Relaxed structures: TaNbW6

One point defect at a time was put into TaNbW6: Nb vacancy; W vacancy (site 1 of 3). The perfect cell has 32 atoms. Its lattice was held, and the atoms relaxed.

A neutral Nb vacancy in TaNbW6 (P4/mmm), 32-atom cell, relaxed in r2SCAN:
{"group": "I4/mmm", "cell": {"a": 9.035, "c": 12.782}, "sites": [["Nb", "2a", 0, 0, 0], ["Nb", "4c", 0, 0.5, 0], ["Ta", "8f", 0.25, 0.25, 0.25], ["W", "4d", 0, 0.5, 0.25], ["W", "4e", 0, 0, 0.2517], ["W", "8h", 0.2483, 0.2483, 0.5], ["W", "16n", 0, 0.2452, 0.3775], ["W", "16n", 0, 0.2511, 0.1253]]}

A neutral Nb vacancy in TaNbW6 (P4/mmm), 32-atom cell, relaxed in PBEsol:
{"group": "I4/mmm", "cell": {"a": 8.986, "c": 12.718}, "sites": [["Nb", "2a", 0, 0, 0], ["Nb", "4c", 0, 0.5, 0], ["Ta", "8f", 0.25, 0.25, 0.25], ["W", "4d", 0, 0.5, 0.25], ["W", "4e", 0, 0, 0.2516], ["W", "8h", 0.2484, 0.2484, 0.5], ["W", "16n", 0, 0.2456, 0.3774], ["W", "16n", 0, 0.2508, 0.1251]]}

A neutral Nb vacancy in TaNbW6 (P4/mmm), 32-atom cell, relaxed in r2SCAN+SOC:
{"group": "I4/mmm", "cell": {"a": 9.036, "c": 12.789}, "sites": [["Nb", "2a", 0, 0, 0], ["Nb", "4c", 0, 0.5, 0], ["Ta", "8f", 0.25, 0.25, 0.25], ["W", "4d", 0, 0.5, 0.25], ["W", "4e", 0, 0, 0.2514], ["W", "8h", 0.2485, 0.2485, 0.5], ["W", "16n", 0, 0.2451, 0.3776], ["W", "16n", 0, 0.251, 0.1252]]}

A neutral W vacancy (site 1 of 3) in TaNbW6 (P4/mmm), 32-atom cell, relaxed in r2SCAN:
{"group": "I4/mmm", "cell": {"a": 9.035, "c": 12.782}, "sites": [["Nb", "8h", 0.2492, 0.2492, 0], ["Ta", "4d", 0, 0.5, 0.25], ["Ta", "4e", 0, 0, 0.2495], ["W", "2b", 0, 0, 0.5], ["W", "4c", 0, 0.5, 0], ["W", "8f", 0.25, 0.25, 0.25], ["W", "16n", 0, 0.2487, 0.1243], ["W", "16n", 0, 0.2504, 0.375]]}

A neutral W vacancy (site 1 of 3) in TaNbW6 (P4/mmm), 32-atom cell, relaxed in PBEsol:
{"group": "I4/mmm", "cell": {"a": 8.986, "c": 12.718}, "sites": [["Nb", "8h", 0.2491, 0.2491, 0], ["Ta", "4d", 0, 0.5, 0.25], ["Ta", "4e", 0, 0, 0.2494], ["W", "2b", 0, 0, 0.5], ["W", "4c", 0, 0.5, 0], ["W", "8f", 0.25, 0.25, 0.25], ["W", "16n", 0, 0.2487, 0.1242], ["W", "16n", 0, 0.2503, 0.3751]]}

A neutral W vacancy (site 1 of 3) in TaNbW6 (P4/mmm), 32-atom cell, relaxed in r2SCAN+SOC:
{"group": "I4/mmm", "cell": {"a": 9.036, "c": 12.789}, "sites": [["Nb", "8h", 0.2492, 0.2492, 0], ["Ta", "4d", 0, 0.5, 0.25], ["Ta", "4e", 0, 0, 0.2497], ["W", "2b", 0, 0, 0.5], ["W", "4c", 0, 0.5, 0], ["W", "8f", 0.25, 0.25, 0.25], ["W", "16n", 0, 0.2484, 0.1242], ["W", "16n", 0, 0.2504, 0.3751]]}
